Relaxed structures: Mo3PtS4Te4

In Mo3PtS4Te4, a fraction x of the S atoms was replaced by Se. Every composition used one cell of 12 atoms with 4 of these sites, and the atoms and the lattice relaxed.

Mo3PtS4Te4 (R3m), relaxed in PBEsol (Quantum ESPRESSO):
{"group": "R3m", "cell": {"a": 7.077, "c": 18.04}, "sites": [["Mo", "9b", 0.076, 0.538, 0.6347], ["Pt", "3a", 0, 0, 0.1041], ["S", "3a", 0, 0, 0.8722], ["S", "9b", 0.0219, 0.511, 0.3723], ["Te", "3a", 0, 0, 0.3756], ["Te", "9b", 0.0076, 0.5038, 0.8757]]}

Mo3PtSeS3Te4 (R3m), relaxed in PBEsol (Quantum ESPRESSO):
{"group": "R3m", "cell": {"a": 7.104, "c": 18.037}, "sites": [["Mo", "9b", 0.0746, 0.5373, 0.6355], ["Pt", "3a", 0, 0, 0.1044], ["S", "9b", 0.0215, 0.5107, 0.3723], ["Se", "3a", 0, 0, 0.8645], ["Te", "3a", 0, 0, 0.3768], ["Te", "9b", 0.0096, 0.5048, 0.8769]]}

Mo3PtSe2S2Te4 (Cm), relaxed in PBEsol (Quantum ESPRESSO):
{"group": "Cm", "cell": {"a": 12.328, "b": 7.142, "c": 7.308, "beta": 124.41}, "sites": [["Mo", "2a", 0.0985, 0, 0.9062], ["Mo", "4b", 0.4047, 0.3044, 0.9045], ["Pt", "2a", 0.1066, 0, 0.3134], ["S", "4b", 0.1282, 0.2631, 0.1189], ["Se", "2a", 0.3512, 0.5, 0.1193], ["Se", "2a", 0.3645, 0.5, 0.5943], ["Te", "2a", 0.3754, 0, 0.6325], ["Te", "2a", 0.3776, 0, 0.1277], ["Te", "4b", 0.1302, 0.2396, 0.6298]]}

Mo3PtSe3STe4 (Cm), relaxed in PBEsol (Quantum ESPRESSO):
{"group": "Cm", "cell": {"a": 12.387, "b": 7.162, "c": 7.326, "beta": 124.31}, "sites": [["Mo", "2a", 0.0971, 0, 0.9019], ["Mo", "4b", 0.4017, 0.3066, 0.904], ["Pt", "2a", 0.1025, 0, 0.314], ["S", "2a", 0.3647, 0.5, 0.1187], ["Se", "2a", 0.3645, 0.5, 0.5952], ["Se", "4b", 0.1342, 0.2791, 0.1229], ["Te", "2a", 0.3682, 0, 0.6305], ["Te", "2a", 0.374, 0, 0.1244], ["Te", "4b", 0.1286, 0.2426, 0.6308]]}

Mo3PtSe4Te4 (R3m), relaxed in PBEsol (Quantum ESPRESSO):
{"group": "R3m", "cell": {"a": 7.187, "c": 18.218}, "sites": [["Mo", "9b", 0.2033, 0.4067, 0.6996], ["Pt", "3a", 0, 0, 0.895], ["Se", "3a", 0, 0, 0.1348], ["Se", "9b", 0.1844, 0.3689, 0.9586], ["Te", "3a", 0, 0, 0.6264], ["Te", "9b", 0.1731, 0.3462, 0.4564]]}
